Ti5Re2Mo (Pmm2)

This crystal was built from Ti5Mo3 (Pmm2) by replacing 66.7% of the Mo by Re in an ordered pattern.

Method
r2SCAN: meta-GGA DFT, gave the structure
HSE06: hybrid DFT, relaxed for itself
PBEsol: plane-wave DFT, relaxed for itself
PET-OMAD-S: machine-learned potential, relaxed for itself

Computing times, on virtual CPUs of a shared AMD EPYC server
Method | k-points | One run
r2SCAN | 12×6×6 | 2.8 min on 1 CPU
PBEsol | 12×6×6 | 96 s on 1 CPU
HSE06 | 10×5×5 | 2.7 min on 4 CPUs
HSEsol | 10×5×5 | 2.3 min on 4 CPUs
PET-OMAD-S | n/a | under 1 s on 1 CPU
One run is the wall time to compute the 8-atom cell from scratch, at fixed geometry with those k-points, plus any analysis of its bands, orbitals and charges, which differs between methods.

HSE06 tends to make a metal's bands too wide and its moments too large, so a GGA is often nearer to measurement. The density of states is a broadened average over interpolated bands, and can be 20% or more from the value at the Fermi level itself.

Properties
Property | r2SCAN | HSE06 | PBEsol | PET-OMAD-S
Formation energy (eV/atom) | −0.210 | −0.214 | −0.191 | −0.207
Volume per atom (Å³) | 15.95 | 15.91 | 15.51 | 15.52
Bulk modulus (GPa) | 171 | n/a | 176 | 153
Density of states within 0.4 eV of E_F (states/eV per atom) | 1.17 | 0.81 | 1.25 | n/a
Shear modulus (GPa) | 73 | n/a | 73 | 61
Debye temperature from elasticity (K) | 373 | n/a | 370 | 338

It has no band gap in r2SCAN, and the states at the Fermi level are mainly Ti d. It has none in HSE06 or HSEsol either.

Stability
At 0 K, PBEsol finds no imaginary vibration at the zone centre. Its r2SCAN energy of mixing from Ti5Mo3 and Ti5Re3 in the Pmm2 structure is −18 meV/atom.

Structure
data_Ti5Re2Mo
_symmetry_space_group_name_H-M 'Pmm2'
_symmetry_Int_Tables_number 25
_cell_length_a 3.123
_cell_length_b 6.263
_cell_length_c 6.523
_cell_angle_alpha 90
_cell_angle_beta 90
_cell_angle_gamma 90
loop_
_atom_site_label
_atom_site_fract_x
_atom_site_fract_y
_atom_site_fract_z
Ti1 0 0 0.0023
Ti2 0 0 0.458
Ti3 0 0.5 0.0036
Ti4 0.5 0.2589 0.7263
Mo1 0 0.5 0.4723
Re1 0.5 0.2531 0.2368